Computed properties of MgZn4S4Te (I-4m2)

This crystal was built from MgCd4S4Te (I-4m2; itself made from CdS by substitution) by replacing Cd by Zn.

Method
Structure relaxed by r2SCAN in the program VASP. Also run on that structure: the hybrid HSE06 (VASP). Relaxed separately: PBEsol (VASP).

Computing times, on virtual CPUs of a shared Intel Xeon server
Method | k-points | One run
r2SCAN (VASP) | 7×7×7 | 2.9 min on 8 CPUs
PBEsol (VASP) | 7×7×7 | 5 min on 1 CPU
MS2 (VASP) | 7×7×7 | 16 min on 2 CPUs
TASK (VASP) | 7×7×7 | 9.3 min on 2 CPUs
HSE06 (VASP) | 4×4×4 | 10 min on 16 CPUs
One run is the wall time to compute the 10-atom cell from scratch, at fixed geometry with those k-points, plus any analysis of its bands, orbitals and charges, which differs between methods.

Spin-orbit coupling is left out of the properties listed below, though the crystal holds Te. The formation energy's elemental references include the S8 molecule.

Properties
Band gap (eV): r2SCAN gives 1.72, HSE06 gives 2.19, PBEsol gives 1.16
Formation energy (eV/atom): r2SCAN gives −0.993, PBEsol gives −0.813
Volume per atom (Å³): r2SCAN gives 21.84, PBEsol gives 21.51
Harmonic-mean electron mass (m_e): r2SCAN gives 0.200, PBEsol gives 0.162
Harmonic-mean hole mass (m_e): r2SCAN gives 0.49, PBEsol gives 0.47

In r2SCAN the gap is indirect; the valence edge is mainly Te p; the conduction edge is mainly Zn s and S s.

Stability
At 0 K, the machine-learned potential MACE-MPA-0 finds no imaginary vibration in a supercell of 40 atoms.

Structure
The crystal is tetragonal (I-4m2). Its primitive cell in POSCAR format:
MgZn4S4Te
1.0
0 -3.9664 0
-3.9664 0 0
1.9832 -1.9832 -13.8817
Mg S Zn Te
1 4 4 1
Direct
0 0 0
0.6438 0.8562 0.7123
0.8562 0.6438 0.2877
0.4488 0.0512 0.1023
0.0512 0.4488 0.8977
0.5975 0.4025 0.8051
0.1904 0.8096 0.6192
0.8096 0.1904 0.3808
0.4025 0.5975 0.1949
0.25 0.25 0.5

Mg has 4 S at 2.44 Å.